Relaxed structures: WSi

In WSi, every W atom was replaced by V, Mo or Ta. Each began in the structure of WSi, and the atoms and the lattice relaxed within its symmetry.

WSi (P213), relaxed in SCAN (VASP):
{"group": "P2_13", "cell": {"a": 4.838}, "sites": [["Si", "4a", 0.0981, 0.5981, 0.9019], ["W", "4a", 0.1131, 0.1131, 0.1131]]}

WSi (P213), relaxed in rev-vdW-DF2 (CP2K):
{"group": "P2_13", "cell": {"a": 4.88}, "sites": [["Si", "4a", 0.0974, 0.5974, 0.9026], ["W", "4a", 0.1132, 0.1132, 0.1132]]}

VSi (P213), relaxed in SCAN (VASP):
{"group": "P2_13", "cell": {"a": 4.704}, "sites": [["Si", "4a", 0.0972, 0.5972, 0.9028], ["V", "4a", 0.1115, 0.1115, 0.1115]]}

VSi (P213), relaxed in rev-vdW-DF2 (CP2K):
{"group": "P2_13", "cell": {"a": 4.737}, "sites": [["Si", "4a", 0.0967, 0.5967, 0.9033], ["V", "4a", 0.1114, 0.1114, 0.1114]]}

MoSi (P213), relaxed in rev-vdW-DF2 (CP2K):
{"group": "P2_13", "cell": {"a": 4.876}, "sites": [["Mo", "4a", 0.1131, 0.1131, 0.1131], ["Si", "4a", 0.0976, 0.5976, 0.9024]]}

TaSi (P213), relaxed in SCAN (VASP):
{"group": "P2_13", "cell": {"a": 4.992}, "sites": [["Si", "4a", 0.0971, 0.5971, 0.9029], ["Ta", "4a", 0.1105, 0.1105, 0.1105]]}

TaSi (P213), relaxed in rev-vdW-DF2 (CP2K):
{"group": "P2_13", "cell": {"a": 5.035}, "sites": [["Si", "4a", 0.0967, 0.5967, 0.9033], ["Ta", "4a", 0.1102, 0.1102, 0.1102]]}

VSi (P213), held on the lattice of WSi, relaxed in r2SCAN (our DFT code):
{"group": "P2_13", "cell": {"a": 4.86}, "sites": [["Si", "4a", 0.0967, 0.5967, 0.9033], ["V", "4a", 0.1134, 0.1134, 0.1134]]}

VSi (P213), held on the lattice of WSi, relaxed in PBEsol (our DFT code):
{"group": "P2_13", "cell": {"a": 4.847}, "sites": [["Si", "4a", 0.0968, 0.5968, 0.9032], ["V", "4a", 0.1127, 0.1127, 0.1127]]}

VSi (P213), held on the lattice of WSi, relaxed in SCAN (VASP):
{"group": "P2_13", "cell": {"a": 4.838}, "sites": [["Si", "4a", 0.0968, 0.5968, 0.9032], ["V", "4a", 0.1125, 0.1125, 0.1125]]}

VSi (P213), held on the lattice of WSi, relaxed in rev-vdW-DF2 (CP2K):
{"group": "P2_13", "cell": {"a": 4.88}, "sites": [["Si", "4a", 0.0962, 0.5962, 0.9038], ["V", "4a", 0.1132, 0.1132, 0.1132]]}
